Relaxed structures: Sc10Sn3Sb3

One point defect at a time was put into Sc10Sn3Sb3: Sn vacancy; Sc-on-Sn antisite; Sb vacancy. The perfect cell has 32 atoms. Its lattice was held, and the atoms relaxed.

Sc10Sn3Sb3 (P-62m), relaxed in r2SCAN:
{"group": "P-62m", "cell": {"a": 8.423, "c": 6.018}, "sites": [["Sb", "3g", 0, 0.39, 0.5], ["Sc", "3f", 0, 0.2409, 0], ["Sc", "3g", 0, 0.758, 0.5], ["Sc", "4h", "1/3", "2/3", 0.25], ["Sn", "3f", 0, 0.6093, 0]]}

Sc10Sn3Sb3 (P-62m), relaxed in PBEsol:
{"group": "P-62m", "cell": {"a": 8.349, "c": 5.926}, "sites": [["Sb", "3g", 0, 0.3913, 0.5], ["Sc", "3f", 0, 0.24, 0], ["Sc", "3g", 0, 0.759, 0.5], ["Sc", "4h", "1/3", "2/3", 0.2504], ["Sn", "3f", 0, 0.6079, 0]]}

A neutral Sn vacancy in Sc10Sn3Sb3 (P-62m), 32-atom cell, relaxed in r2SCAN:
{"group": "Amm2", "cell": {"a": 12.036, "b": 14.589, "c": 8.423}, "sites": [["Sb", "4c", 0.2431, 0, 0.393], ["Sb", "8f", 0.2483, 0.1948, 0.806], ["Sc", "2a", 0, 0, 0.2302], ["Sc", "2b", 0.5, 0, 0.2425], ["Sc", "4c", 0.2579, 0, 0.7569], ["Sc", "4d", 0, 0.1191, 0.8713], ["Sc", "4e", 0.5, 0.1209, 0.8796], ["Sc", "8f", 0.1246, 0.1661, 0.5032], ["Sc", "8f", 0.25, 0.121, 0.122], ["Sc", "8f", 0.3739, 0.1669, 0.5008], ["Sn", "2b", 0.5, 0, 0.6093], ["Sn", "4d", 0, 0.1945, 0.1941], ["Sn", "4e", 0.5, 0.195, 0.1963]]}

A neutral Sn vacancy in Sc10Sn3Sb3 (P-62m), 32-atom cell, relaxed in PBEsol:
{"group": "Amm2", "cell": {"a": 11.852, "b": 14.461, "c": 8.349}, "sites": [["Sb", "4c", 0.2454, 0, 0.3932], ["Sb", "8f", 0.2481, 0.1959, 0.8054], ["Sc", "2a", 0, 0, 0.2301], ["Sc", "2b", 0.5, 0, 0.2417], ["Sc", "4c", 0.2569, 0, 0.7577], ["Sc", "4d", 0, 0.1186, 0.8724], ["Sc", "4e", 0.5, 0.1205, 0.88], ["Sc", "8f", 0.1245, 0.1648, 0.5032], ["Sc", "8f", 0.2497, 0.1205, 0.121], ["Sc", "8f", 0.3738, 0.167, 0.501], ["Sn", "2b", 0.5, 0, 0.608], ["Sn", "4d", 0, 0.1956, 0.1944], ["Sn", "4e", 0.5, 0.1957, 0.197]]}

A neutral Sc-on-Sn antisite in Sc10Sn3Sb3 (P-62m), 32-atom cell, relaxed in r2SCAN:
{"group": "Amm2", "cell": {"a": 12.036, "b": 14.589, "c": 8.423}, "sites": [["Sb", "4c", 0.2325, 0, 0.3998], ["Sb", "8f", 0.2543, 0.1953, 0.8073], ["Sc", "2a", 0, 0, 0.2111], ["Sc", "2a", 0, 0, 0.5831], ["Sc", "2b", 0.5, 0, 0.2445], ["Sc", "4c", 0.2452, 0, 0.7658], ["Sc", "4d", 0, 0.1192, 0.8668], ["Sc", "4e", 0.5, 0.1208, 0.882], ["Sc", "8f", 0.1251, 0.1745, 0.502], ["Sc", "8f", 0.252, 0.1209, 0.1239], ["Sc", "8f", 0.3757, 0.1641, 0.5012], ["Sn", "2b", 0.5, 0, 0.6121], ["Sn", "4d", 0, 0.1929, 0.1936], ["Sn", "4e", 0.5, 0.1954, 0.1977]]}

A neutral Sc-on-Sn antisite in Sc10Sn3Sb3 (P-62m), 32-atom cell, relaxed in PBEsol:
{"group": "Amm2", "cell": {"a": 11.852, "b": 14.461, "c": 8.349}, "sites": [["Sb", "4c", 0.2347, 0, 0.3996], ["Sb", "8f", 0.2536, 0.1959, 0.8065], ["Sc", "2a", 0, 0, 0.2118], ["Sc", "2a", 0, 0, 0.5835], ["Sc", "2b", 0.5, 0, 0.2439], ["Sc", "4c", 0.2472, 0, 0.7649], ["Sc", "4d", 0, 0.1189, 0.8689], ["Sc", "4e", 0.5, 0.1202, 0.8821], ["Sc", "8f", 0.1257, 0.1732, 0.5025], ["Sc", "8f", 0.2514, 0.1207, 0.123], ["Sc", "8f", 0.3754, 0.1644, 0.5011], ["Sn", "2b", 0.5, 0, 0.6104], ["Sn", "4d", 0, 0.194, 0.1955], ["Sn", "4e", 0.5, 0.1961, 0.198]]}

A neutral Sb vacancy in Sc10Sn3Sb3 (P-62m), 32-atom cell, relaxed in r2SCAN:
{"group": "Amm2", "cell": {"a": 12.036, "b": 14.589, "c": 8.423}, "sites": [["Sb", "2a", 0, 0, 0.3901], ["Sb", "4d", 0, 0.1945, 0.8043], ["Sb", "4e", 0.5, 0.1945, 0.8063], ["Sc", "2a", 0, 0, 0.7562], ["Sc", "2b", 0.5, 0, 0.7674], ["Sc", "4c", 0.2418, 0, 0.2416], ["Sc", "4d", 0, 0.1217, 0.1214], ["Sc", "4e", 0.5, 0.1192, 0.1291], ["Sc", "8f", 0.1261, 0.1669, 0.4992], ["Sc", "8f", 0.2499, 0.1199, 0.879], ["Sc", "8f", 0.3756, 0.1662, 0.4967], ["Sn", "4c", 0.2563, 0, 0.6058], ["Sn", "8f", 0.2508, 0.1955, 0.1946]]}

A neutral Sb vacancy in Sc10Sn3Sb3 (P-62m), 32-atom cell, relaxed in PBEsol:
{"group": "Amm2", "cell": {"a": 11.852, "b": 14.461, "c": 8.349}, "sites": [["Sb", "2a", 0, 0, 0.3915], ["Sb", "4d", 0, 0.1952, 0.8037], ["Sb", "4e", 0.5, 0.1956, 0.8058], ["Sc", "2a", 0, 0, 0.7573], ["Sc", "2b", 0.5, 0, 0.7694], ["Sc", "4c", 0.2427, 0, 0.2406], ["Sc", "4d", 0, 0.1212, 0.1208], ["Sc", "4e", 0.5, 0.1187, 0.1277], ["Sc", "8f", 0.126, 0.1671, 0.4991], ["Sc", "8f", 0.2503, 0.1195, 0.8798], ["Sc", "8f", 0.3759, 0.1646, 0.4965], ["Sn", "4c", 0.2542, 0, 0.6056], ["Sn", "8f", 0.2512, 0.1965, 0.195]]}
